Relaxed structures: MgS

In MgS, every Mg atom was replaced by Hg or Pb. Each began in the structure of MgS, and the atoms and the lattice relaxed within its symmetry.

MgS (R3m), relaxed in AM05 (Quantum ESPRESSO):
{"group": "R3m", "cell": {"a": 4.026, "c": 29.171}, "sites": [["Mg", "3a", 0, 0, 0.2215], ["Mg", "3a", 0, 0, 0.444], ["Mg", "3a", 0, 0, 0.9999], ["S", "3a", 0, 0, 0.084], ["S", "3a", 0, 0, 0.306], ["S", "3a", 0, 0, 0.5282]]}

MgS (R3m), relaxed in revTPSS (VASP):
{"group": "R3m", "cell": {"a": 4.036, "c": 29.246}, "sites": [["Mg", "3a", 0, 0, 0.2216], ["Mg", "3a", 0, 0, 0.444], ["Mg", "3a", 0, 0, 0.9999], ["S", "3a", 0, 0, 0.084], ["S", "3a", 0, 0, 0.306], ["S", "3a", 0, 0, 0.5282]]}

MgS (R3m), relaxed in vdW-DF-C09 (SIESTA):
{"group": "R3m", "cell": {"a": 4.052, "c": 29.324}, "sites": [["Mg", "3a", 0, 0, 0.0001], ["Mg", "3a", 0, 0, 0.556], ["Mg", "3a", 0, 0, 0.7786], ["S", "3a", 0, 0, 0.4718], ["S", "3a", 0, 0, 0.694], ["S", "3a", 0, 0, 0.9159]]}

HgS (R3m), relaxed in revTPSS (VASP):
{"group": "R3m", "cell": {"a": 4.227, "c": 30.943}, "sites": [["Hg", "3a", 0, 0, 0.222], ["Hg", "3a", 0, 0, 0.4443], ["Hg", "3a", 0, 0, 0.9999], ["S", "3a", 0, 0, 0.0837], ["S", "3a", 0, 0, 0.3058], ["S", "3a", 0, 0, 0.5281]]}

HgS (R3m), relaxed in vdW-DF-C09 (SIESTA):
{"group": "R3m", "cell": {"a": 4.196, "c": 30.873}, "sites": [["Hg", "3a", 0, 0, 0], ["Hg", "3a", 0, 0, 0.5555], ["Hg", "3a", 0, 0, 0.7777], ["S", "3a", 0, 0, 0.4721], ["S", "3a", 0, 0, 0.6944], ["S", "3a", 0, 0, 0.9166]]}

PbS (R3m), unstable to distortion according to a learned potential, relaxed in AM05 (Quantum ESPRESSO):
{"group": "R3m", "cell": {"a": 4.961, "c": 26.451}, "sites": [["Pb", "3a", 0, 0, 0.0125], ["Pb", "3a", 0, 0, 0.5659], ["Pb", "3a", 0, 0, 0.7877], ["S", "3a", 0, 0, 0.4589], ["S", "3a", 0, 0, 0.682], ["S", "3a", 0, 0, 0.9092]]}

PbS (R3m), unstable to distortion according to a learned potential, relaxed in revTPSS (VASP):
{"group": "R3m", "cell": {"a": 5.003, "c": 26.163}, "sites": [["Pb", "3a", 0, 0, 0.0167], ["Pb", "3a", 0, 0, 0.5663], ["Pb", "3a", 0, 0, 0.7884], ["S", "3a", 0, 0, 0.4542], ["S", "3a", 0, 0, 0.6805], ["S", "3a", 0, 0, 0.9103]]}

PbS (R3m), unstable to distortion according to a learned potential, relaxed in vdW-DF-C09 (SIESTA):
{"group": "R3m", "cell": {"a": 4.977, "c": 26.1}, "sites": [["Pb", "3a", 0, 0, 0.2104], ["Pb", "3a", 0, 0, 0.4339], ["Pb", "3a", 0, 0, 0.9827], ["S", "3a", 0, 0, 0.0908], ["S", "3a", 0, 0, 0.3195], ["S", "3a", 0, 0, 0.5464]]}
